Crystal record: NbCr4Mo5 (P4/mmm)

This crystal was modelled from TaW4Mo5 (P4/mmm) by replacing Ta by Nb, then replacing W by Cr.

Structure relaxed by r2SCAN in the program VASP. Relaxed separately: PBEsol (VASP) and the machine-learned potential PET-OMat-S.

Computing times, on virtual CPUs of a shared Intel Xeon server
Method | k-points | One run
r2SCAN (VASP) | 10×10×2 | 5.4 min on 6 CPUs
PBEsol (VASP) | 10×10×2 | 1.9 min on 4 CPUs
PET-OMat-S | n/a | under 1 s on 1 CPU
One run is the wall time to compute the 10-atom cell from scratch, at fixed geometry with those k-points, plus any analysis of its bands, orbitals and charges, which differs between methods.

The properties listed below are for a state with no moment on Cr. The density of states is a broadened average over interpolated bands, and can be 20% or more from the value at the Fermi level itself.

The crystal is tetragonal (P4/mmm). Its primitive cell in POSCAR format:
NbCr4Mo5
1.0
0 3.0454 0
0 0 3.0454
15.2939 0 0
Mo Nb Cr
5 1 4
Direct
0.5 0.5 0.5
0.5 0.5 0.1115
0.5 0.5 0.8885
0.5 0.5 0.3061
0.5 0.5 0.6939
0 0 0
0 0 0.2076
0 0 0.7924
0 0 0.4025
0 0 0.5975

Property | r2SCAN | PBEsol | PET-OMat-S
Formation energy (eV/atom) | 0.171 | 0.060 | 0.061
Volume per atom (Å³) | 14.18 | 13.91 | 14.40
Bulk modulus (GPa) | n/a | n/a | 229
Density of states at E_F (states/eV per atom) | 0.68 | 0.71 | n/a

It has no band gap in r2SCAN, and the states at the Fermi level are mainly Cr d and Mo d.

At 0 K, PET-OMat-S finds no imaginary vibration in a supercell of 40 atoms. In r2SCAN it is unstable against its elements.